Relaxed structures: HfZrAl4

In HfZrAl4, every Zr atom was replaced by Ti or Ta. Each began in the structure of HfZrAl4, and the atoms and the lattice relaxed within its symmetry.

HfTiAl4 (F-43m), relaxed in LDA (Quantum ESPRESSO):
{"group": "F-43m", "cell": {"a": 7.25}, "sites": [["Al", "16e", 0.1249, 0.1249, 0.6249], ["Hf", "4a", 0, 0, 0], ["Ti", "4c", 0.25, 0.25, 0.25]]}

HfTiAl4 (F-43m), relaxed in MS-B86bl (VASP):
{"group": "F-43m", "cell": {"a": 7.379}, "sites": [["Al", "16e", 0.1249, 0.1249, 0.6249], ["Hf", "4a", 0, 0, 0], ["Ti", "4c", 0.25, 0.25, 0.25]]}

HfTiAl4 (F-43m), relaxed in SCAN (VASP):
{"group": "F-43m", "cell": {"a": 7.319}, "sites": [["Al", "16e", 0.1249, 0.1249, 0.6249], ["Hf", "4a", 0, 0, 0], ["Ti", "4c", 0.25, 0.25, 0.25]]}

HfTiAl4 (F-43m), relaxed in HSE06 (our DFT code):
{"group": "F-43m", "cell": {"a": 7.347}, "sites": [["Al", "16e", 0.1248, 0.1248, 0.6248], ["Hf", "4a", 0, 0, 0], ["Ti", "4c", 0.25, 0.25, 0.25]]}

HfTaAl4 (F-43m), relaxed in LDA (Quantum ESPRESSO):
{"group": "F-43m", "cell": {"a": 7.226}, "sites": [["Al", "16e", 0.1252, 0.1252, 0.6252], ["Hf", "4a", 0, 0, 0], ["Ta", "4c", 0.25, 0.25, 0.25]]}

HfTaAl4 (F-43m), relaxed in MS-B86bl (VASP):
{"group": "F-43m", "cell": {"a": 7.335}, "sites": [["Al", "16e", 0.1252, 0.1252, 0.6252], ["Hf", "4a", 0, 0, 0], ["Ta", "4c", 0.25, 0.25, 0.25]]}

HfTaAl4 (F-43m), relaxed in SCAN (VASP):
{"group": "F-43m", "cell": {"a": 7.283}, "sites": [["Al", "16e", 0.1253, 0.1253, 0.6253], ["Hf", "4a", 0, 0, 0], ["Ta", "4c", 0.25, 0.25, 0.25]]}

HfTaAl4 (F-43m), held on the lattice of HfZrAl4, relaxed in r2SCAN (our DFT code):
{"group": "F-43m", "cell": {"a": 7.467}, "sites": [["Al", "16e", 0.1253, 0.1253, 0.6253], ["Hf", "4a", 0, 0, 0], ["Ta", "4c", 0.25, 0.25, 0.25]]}

HfTaAl4 (F-43m), held on the lattice of HfZrAl4, relaxed in PBEsol (our DFT code):
{"group": "F-43m", "cell": {"a": 7.436}, "sites": [["Al", "16e", 0.1252, 0.1252, 0.6252], ["Hf", "4a", 0, 0, 0], ["Ta", "4c", 0.25, 0.25, 0.25]]}

HfTaAl4 (F-43m), held on the lattice of HfZrAl4, relaxed in LDA (Quantum ESPRESSO):
{"group": "F-43m", "cell": {"a": 7.37}, "sites": [["Al", "16e", 0.1252, 0.1252, 0.6252], ["Hf", "4a", 0, 0, 0], ["Ta", "4c", 0.25, 0.25, 0.25]]}

HfTaAl4 (F-43m), held on the lattice of HfZrAl4, relaxed in MS-B86bl (VASP):
{"group": "F-43m", "cell": {"a": 7.494}, "sites": [["Al", "16e", 0.1253, 0.1253, 0.6253], ["Hf", "4a", 0, 0, 0], ["Ta", "4c", 0.25, 0.25, 0.25]]}

HfTaAl4 (F-43m), held on the lattice of HfZrAl4, relaxed in SCAN (VASP):
{"group": "F-43m", "cell": {"a": 7.447}, "sites": [["Al", "16e", 0.1253, 0.1253, 0.6253], ["Hf", "4a", 0, 0, 0], ["Ta", "4c", 0.25, 0.25, 0.25]]}

HfTaAl4 (F-43m), held on the lattice of HfZrAl4, relaxed in HSE06 (our DFT code):
{"group": "F-43m", "cell": {"a": 7.472}, "sites": [["Al", "16e", 0.1253, 0.1253, 0.6253], ["Hf", "4a", 0, 0, 0], ["Ta", "4c", 0.25, 0.25, 0.25]]}
